Computed properties of Hf3Ta3ZrV2 (R3)

This crystal was built from HfTaNb (P3m1) by replacing Nb by Zr, then replacing 66.7% of the Zr by V in an ordered pattern.

VASP relaxed the cell in PBEsol, with PBE PAW potentials (V_sv, Zr_sv, Hf_pv, Ta_pv), a 500 eV cutoff, Gaussian smearing of 0.1 eV. A copy was also relaxed with the machine-learned potential PET-OMat-S and r2SCAN (VASP).

Computing times, on virtual CPUs of a shared Intel Xeon server
Method | k-points | One run
PBEsol (VASP) | 6×6×6 | 2.6 min on 2 CPUs
r2SCAN (VASP) | 6×6×6 | 2.6 min on 8 CPUs
PET-OMat-S | n/a | under 1 s on 1 CPU
One run is the wall time to compute the 9-atom cell from scratch, at fixed geometry with those k-points, plus any analysis of its bands, orbitals and charges, which differs between methods.

Optical values are for the mean permittivity over polarisations, from direct transitions, broadened by 0.1 eV or more, and lack excitons, local fields and phonons. They have a k-mesh of their own (8×8×8), which can leave them a few per cent off. Free electrons have Gaussian fillings of 0.2 eV here, and an assumed damping of 0.1 eV. In tests on known metals, the reflectance of orange or red light was typically 5 points off, but up to 30 in coloured ones such as copper and gold. In tests on known crystals, the index and extinction at 193 nm were typically 0.1 off, and at times 0.6.

The crystal is trigonal (R3). Its primitive cell in POSCAR format:
Hf3Ta3ZrV2
1.0
4.6638 0 2.9159
-2.3319 4.039 2.9159
-2.3319 -4.039 2.9159
V Zr Hf Ta
2 1 3 3
Direct
0.5628 0.2295 0.8962
0.8546 0.5213 0.1879
0.2322 0.8989 0.5656
0.9915 0.9865 0.0237
0.3198 0.357 0.3248
0.6903 0.6582 0.6532
0.1351 0.4488 0.816
0.4827 0.8017 0.1154
0.7821 0.1493 0.4684

Property | Method and value
Formation energy (eV/atom) | PBEsol gives 0.127, PET-OMat-S gives 0.121, r2SCAN gives 0.131
Volume per atom (Å³) | PBEsol gives 18.31, PET-OMat-S gives 19.11, r2SCAN gives 18.91
Reflectance at 589 nm (%) | PBEsol gives 58.1, r2SCAN gives 55.7
Refractive index at 589 nm | PBEsol gives 2.63, r2SCAN gives 2.59
Extinction coefficient at 193 nm | PBEsol gives 2.58, r2SCAN gives 2.54
Bulk modulus (GPa) | PET-OMat-S gives 127

It has no band gap in PBEsol, and the states at the Fermi level are mainly V d, Ta d and Hf d.

At 0 K, PET-OMat-S finds no imaginary vibration in a supercell of 72 atoms. In PBEsol it is unstable against its elements.